Relaxed structures: PdPtGe

Superlattices of PdPtGe and PdPtSi were built with (0001) interfaces. Each has n planes of Ge and then n of Si, and n was varied. Indices refer to the conventional cell of the ordered crystal (P63mc). Each stands free: its atoms and lattice relaxed, so the two kinds of layer share one in-plane lattice. The two pure crystals are given unstrained, in the same structure.

Pd2Pt2SiGe (P3m1), 1 + 1 superlattice, relaxed in PBEsol (VASP):
{"group": "P3m1", "cell": {"a": 4.034, "c": 6.489}, "sites": [["Ge", "1c", "2/3", "1/3", 0.3541], ["Pd", "1a", 0, 0, 0.5048], ["Pd", "1a", 0, 0, 0.9914], ["Pt", "1b", "1/3", "2/3", 0.2289], ["Pt", "1c", "2/3", "1/3", 0.7476], ["Si", "1b", "1/3", "2/3", 0.8531]]}

Pd2Pt2SiGe (P3m1), 2 + 2 superlattice, relaxed in r2SCAN (VASP):
{"group": "P3m1", "cell": {"a": 4.036, "c": 13.25}, "sites": [["Ge", "1b", "1/3", "2/3", 0.9255], ["Ge", "1c", "2/3", "1/3", 0.1812], ["Pd", "1a", 0, 0, 0.2545], ["Pd", "1a", 0, 0, 0.4978], ["Pd", "1a", 0, 0, 0.7413], ["Pd", "1a", 0, 0, 0.9981], ["Pt", "1b", "1/3", "2/3", 0.1187], ["Pt", "1b", "1/3", "2/3", 0.6179], ["Pt", "1c", "2/3", "1/3", 0.3755], ["Pt", "1c", "2/3", "1/3", 0.8609], ["Si", "1b", "1/3", "2/3", 0.432], ["Si", "1c", "2/3", "1/3", 0.6764]]}

Pd2Pt2SiGe (P3m1), 2 + 2 superlattice, relaxed in PBEsol (VASP):
{"group": "P3m1", "cell": {"a": 4.037, "c": 12.95}, "sites": [["Ge", "1b", "1/3", "2/3", 0.9239], ["Ge", "1c", "2/3", "1/3", 0.1793], ["Pd", "1a", 0, 0, 0.2554], ["Pd", "1a", 0, 0, 0.499], ["Pd", "1a", 0, 0, 0.7425], ["Pd", "1a", 0, 0, 0.999], ["Pt", "1b", "1/3", "2/3", 0.1199], ["Pt", "1b", "1/3", "2/3", 0.6188], ["Pt", "1c", "2/3", "1/3", 0.3764], ["Pt", "1c", "2/3", "1/3", 0.862], ["Si", "1b", "1/3", "2/3", 0.4296], ["Si", "1c", "2/3", "1/3", 0.674]]}

PdPtSi (P63mc), relaxed in PBEsol (VASP):
{"group": "P6_3mc", "cell": {"a": 3.985, "c": 6.459}, "sites": [["Pd", "2a", 0, 0, 0.4947], ["Pt", "2b", "1/3", "2/3", 0.2386], ["Si", "2b", "1/3", "2/3", 0.8566]]}
